Relaxed structures: TaCo2Al

In TaCo2Al, one Co atom in 16 was replaced by Ga, Pd or Au. All runs used one cell of 32 atoms, in which the atoms and the lattice relaxed.

Ga substituting for Co in TaCo2Al (Fm-3m), 1 in 16, spin-polarized, relaxed in r2SCAN:
{"group": "F-43m", "cell": {"a": 11.896}, "sites": [["Al", "16e", 0.1242, 0.1242, 0.3758], ["Al", "16e", 0.128, 0.128, 0.872], ["Co", "4b", 0, 0, 0.5], ["Co", "4c", 0.25, 0.25, 0.25], ["Co", "4d", 0.25, 0.25, 0.75], ["Co", "24f", 0, 0, 0.2482], ["Co", "24g", 0.0008, 0.25, 0.75], ["Ga", "4a", 0, 0, 0], ["Ta", "16e", 0.1245, 0.1245, 0.6245], ["Ta", "16e", 0.1278, 0.1278, 0.1278]]}

Ga substituting for Co in TaCo2Al (Fm-3m), 1 in 16, spin-polarized, relaxed in PBEsol:
{"group": "F-43m", "cell": {"a": 11.828}, "sites": [["Al", "16e", 0.124, 0.124, 0.376], ["Al", "16e", 0.1282, 0.1282, 0.8718], ["Co", "4b", 0, 0, 0.5], ["Co", "4c", 0.25, 0.25, 0.25], ["Co", "4d", 0.25, 0.25, 0.75], ["Co", "24f", 0, 0, 0.248], ["Co", "24g", 0.0011, 0.25, 0.75], ["Ga", "4a", 0, 0, 0], ["Ta", "16e", 0.1244, 0.1244, 0.6244], ["Ta", "16e", 0.1282, 0.1282, 0.1282]]}

Pd substituting for Co in TaCo2Al (Fm-3m), 1 in 16, spin-polarized, relaxed in r2SCAN:
{"group": "F-43m", "cell": {"a": 11.908}, "sites": [["Al", "16e", 0.1238, 0.1238, 0.3762], ["Al", "16e", 0.1274, 0.1274, 0.8726], ["Co", "4b", 0, 0, 0.5], ["Co", "4c", 0.25, 0.25, 0.25], ["Co", "4d", 0.25, 0.25, 0.75], ["Co", "24f", 0, 0, 0.2495], ["Co", "24g", 0, 0.25, 0.75], ["Pd", "4a", 0, 0, 0], ["Ta", "16e", 0.1248, 0.1248, 0.6248], ["Ta", "16e", 0.1286, 0.1286, 0.1286]]}

Pd substituting for Co in TaCo2Al (Fm-3m), 1 in 16, spin-polarized, relaxed in PBEsol:
{"group": "F-43m", "cell": {"a": 11.83}, "sites": [["Al", "16e", 0.1239, 0.1239, 0.3761], ["Al", "16e", 0.127, 0.127, 0.873], ["Co", "4b", 0, 0, 0.5], ["Co", "4c", 0.25, 0.25, 0.25], ["Co", "4d", 0.25, 0.25, 0.75], ["Co", "24f", 0, 0, 0.2505], ["Co", "24g", 0.0001, 0.25, 0.75], ["Pd", "4a", 0, 0, 0], ["Ta", "16e", 0.1245, 0.1245, 0.6245], ["Ta", "16e", 0.1282, 0.1282, 0.1282]]}

Au substituting for Co in TaCo2Al (Fm-3m), 1 in 16, spin-polarized, relaxed in r2SCAN:
{"group": "F-43m", "cell": {"a": 11.942}, "sites": [["Al", "16e", 0.1232, 0.1232, 0.3768], ["Al", "16e", 0.1289, 0.1289, 0.8711], ["Au", "4a", 0, 0, 0], ["Co", "4b", 0, 0, 0.5], ["Co", "4c", 0.25, 0.25, 0.25], ["Co", "4d", 0.25, 0.25, 0.75], ["Co", "24f", 0, 0, 0.2494], ["Co", "24g", 0.0004, 0.25, 0.75], ["Ta", "16e", 0.1246, 0.1246, 0.6246], ["Ta", "16e", 0.1304, 0.1304, 0.1304]]}

Au substituting for Co in TaCo2Al (Fm-3m), 1 in 16, spin-polarized, relaxed in PBEsol:
{"group": "F-43m", "cell": {"a": 11.86}, "sites": [["Al", "16e", 0.1235, 0.1235, 0.3765], ["Al", "16e", 0.1281, 0.1281, 0.8719], ["Au", "4a", 0, 0, 0], ["Co", "4b", 0, 0, 0.5], ["Co", "4c", 0.25, 0.25, 0.25], ["Co", "4d", 0.25, 0.25, 0.75], ["Co", "24f", 0, 0, 0.2517], ["Co", "24g", 0.0005, 0.25, 0.75], ["Ta", "16e", 0.1243, 0.1243, 0.6243], ["Ta", "16e", 0.1296, 0.1296, 0.1296]]}
